Relaxed structures: Nb4CP3

Hydrostatic pressure was applied to Nb4CP3. The atoms and the lattice relaxed at each pressure.

Nb4CP3 (Pmmm), at 5 GPa, relaxed in PBEsol (VASP):
{"group": "Pmmm", "cell": {"a": 3.367, "b": 4.861, "c": 7.035}, "sites": [["C", "1h", 0.5, 0.5, 0.5], ["Nb", "1b", 0.5, 0, 0], ["Nb", "1d", 0.5, 0, 0.5], ["Nb", "2r", 0, 0.5, 0.2967], ["P", "1f", 0.5, 0.5, 0], ["P", "2q", 0, 0, 0.2487]]}

Nb4CP3 (Pmmm), at 10 GPa, relaxed in PBEsol (VASP):
{"group": "Pmmm", "cell": {"a": 3.344, "b": 4.827, "c": 6.976}, "sites": [["C", "1h", 0.5, 0.5, 0.5], ["Nb", "1b", 0.5, 0, 0], ["Nb", "1d", 0.5, 0, 0.5], ["Nb", "2r", 0, 0.5, 0.2951], ["P", "1f", 0.5, 0.5, 0], ["P", "2q", 0, 0, 0.2486]]}

Nb4CP3 (Pmmm), at 15 GPa, relaxed in PBEsol (VASP):
{"group": "Pmmm", "cell": {"a": 3.323, "b": 4.795, "c": 6.923}, "sites": [["C", "1h", 0.5, 0.5, 0.5], ["Nb", "1b", 0.5, 0, 0], ["Nb", "1d", 0.5, 0, 0.5], ["Nb", "2r", 0, 0.5, 0.2936], ["P", "1f", 0.5, 0.5, 0], ["P", "2q", 0, 0, 0.2485]]}

Nb4CP3 (Pmmm), at 20 GPa, relaxed in PBEsol (VASP):
{"group": "Pmmm", "cell": {"a": 3.303, "b": 4.767, "c": 6.876}, "sites": [["C", "1h", 0.5, 0.5, 0.5], ["Nb", "1b", 0.5, 0, 0], ["Nb", "1d", 0.5, 0, 0.5], ["Nb", "2r", 0, 0.5, 0.2924], ["P", "1f", 0.5, 0.5, 0], ["P", "2q", 0, 0, 0.2484]]}
